Orthorhombic Y2Pt2Ag from first principles

This crystal was derived from Y2Pt2Cu (Immm) by replacing Cu by Ag.

Structure relaxed by r2SCAN in a DFT program. Relaxed separately: the hybrid HSE06.

Computing times, on virtual CPUs of a shared AMD EPYC server
Method | k-points | One run
r2SCAN | 11×11×11 | 90 s on 1 CPU
r2SCAN+rVV10 | 11×11×11 | 53 s on 1 CPU
HSE06 | 9×9×9 | 40 s on 8 CPUs
One run is the wall time to compute the 5-atom cell from scratch, at fixed geometry with those k-points, plus any analysis of its bands, orbitals and charges, which differs between methods.

The plasma energy is the unscreened one, from the bands' slopes on the Fermi surface, which was sampled on a fine grid of its own, and not on the k-mesh. It is not the plasmon's energy, which is shifted by transitions between bands. Among metals that have been measured, Drude fits to optical data mostly come within 10% of such values for simple and noble metals. They are up to about 40% lower for transition metals and their compounds, and lower still for strongly correlated ones. The mean over directions is a root mean square. Spin-orbit coupling can matter with Pt: in tests on metals with 5d elements, it lowered the plasma energy by 5% typically and 17% at most. The resistivity is only the part that phonons cause in a perfect, ordered crystal, by the Boltzmann equation with harmonic phonons and no thermal expansion. In tests, half of 74 compounds measured 1.1 to 2 times r2SCAN's value, or 1.2 to 2.1 times PBEsol's, in part from their defects. A quarter measured more, carbides often several times as much, and a few about a third less than was computed. Spin-orbit coupling is left out, and can matter with Pt: in tests with Ta, W, Re, Ir and Pt, leaving it out put the resistivity 4 to 36% low. The mean over directions is the inverse of the mean conductivity, and is near a polycrystal's value. HSE06 tends to make a metal's bands too wide and its moments too large, so a GGA is often nearer to measurement.

Property | r2SCAN | HSE06
Formation energy (eV/atom) | −1.018 | −1.060
Volume per atom (Å³) | 21.25 | 21.32
Resistivity from phonons at 300 K (mean over directions), in μΩ cm | 28.2 | n/a
Drude plasma energy (mean over directions), in eV | 3.42 | n/a

It has no band gap in r2SCAN. It has none in HSE06 either.

At 0 K, r2SCAN finds no imaginary vibration in a supercell of 320 atoms.

The crystal is orthorhombic (Immm). Its primitive cell in JSON:
{"lattice_angstrom": [[-2.202, 2.9993, 4.0224], [2.202, -2.9993, 4.0224], [2.202, 2.9993, -4.0224]], "species": ["Ag", "Y", "Y", "Pt", "Pt"], "fractional": [[0.0, 0.5, 0.5], [0.2935, 0.2935, 0.0], [0.7065, 0.7065, 0.0], [0.2788, 0.0, 0.2788], [0.7212, 0.0, 0.7212]]}